Crystal record: Sr4CoPd4P5 (Cmcm)

The starting structure is that of Sr4Pd5P5 (Cmcm), with the Pd on one of its sites replaced by Co.

VASP relaxed the atoms and the lattice in PBE, with PBE PAW potentials (P, Co, Sr_sv, Pd), a 520 eV cutoff, Gaussian smearing of 0.1 eV and 6×3×6 k-points along the computed cell's own vectors. The spins are collinear and spin–orbit coupling is left out, so no moment has an orbital part. An atom's moment is the part within a sphere round it, so the atoms' moments needn't add up to the cell's. In a test, a search of spin orders like the one below ended with antiparallel spins for three in four known antiferromagnets, and with parallel ones for seven in eight ferromagnets.

Computing times, on virtual CPUs of a shared Intel Xeon server
Method | k-points | Work | Runs | Total CPU time
PBE (VASP) | 6×3×6 | 1 cell of 28 atoms, relaxed | 4 | 10 h
A total includes any relaxation, mostly from another method's geometry, and further runs for band edges, spin states, other properties or references, whose cells and meshes can differ.

The PBE formation energy is against the pure elements, each relaxed by the same method, and has no fitted corrections. In a test on known compounds, such values lay typically 0.05 eV per atom from measured enthalpies, and over 0.18 in one case of ten. It doesn't show whether the crystal is stable against other compounds.

Property | Method and value
Net spin moment of the 28-atom cell | PBE gives 1.07 μB
Formation energy | PBE gives −0.889 eV/atom
Volume | PBE gives 20.17 Å³ per atom

In PBE the state given has parallel spins, and no gap or one of under 0.1 eV. Its spins started with sizes of 2.5 μB on Co. The crystal was first relaxed from a start with parallel spins, and one other pattern of signs was then tried at that geometry. The first state is the one given. The other had antiparallel spins that cancel, and lay 7 meV per atom of Co above it. So small a difference leaves the true order open. The relaxation kept the symmetry of the atoms and their starting spins. Any distortions of under 0.02 Å were then averaged out.

The crystal is orthorhombic, Cmcm (No. 63), with a = 4.079 Å, b = 31.407 Å, c = 8.818 Å. These and the sites are of the conventional cell, and the computed one has 28 atoms.

Element | Site | Position | Spin moment in PBE (μB)
P | 4c | 0, 0.2647, 1/4 | 0.01
P | 4c | 0, 0.0445, 1/4 | 0.00
P | 4c | 0, 0.0440, 3/4 | 0.00
P | 4c | 0, 0.3403, 1/4 | 0.00
P | 4c | 0, 0.6644, 1/4 | 0.01
Co | 4c | 0, 0.7347, 1/4 | 0.47
Sr | 8f | 0, 0.1953, 0.5016 | 0.00
Sr | 8f | 0, 0.5800, 0.0019 | 0.00
Pd | 4a | 0, 0, 0 | 0.00
Pd | 4c | 0, 0.1205, 3/4 | 0.00
Pd | 4c | 0, 0.1215, 1/4 | 0.00
Pd | 4c | 0, 0.5001, 1/4 | 0.00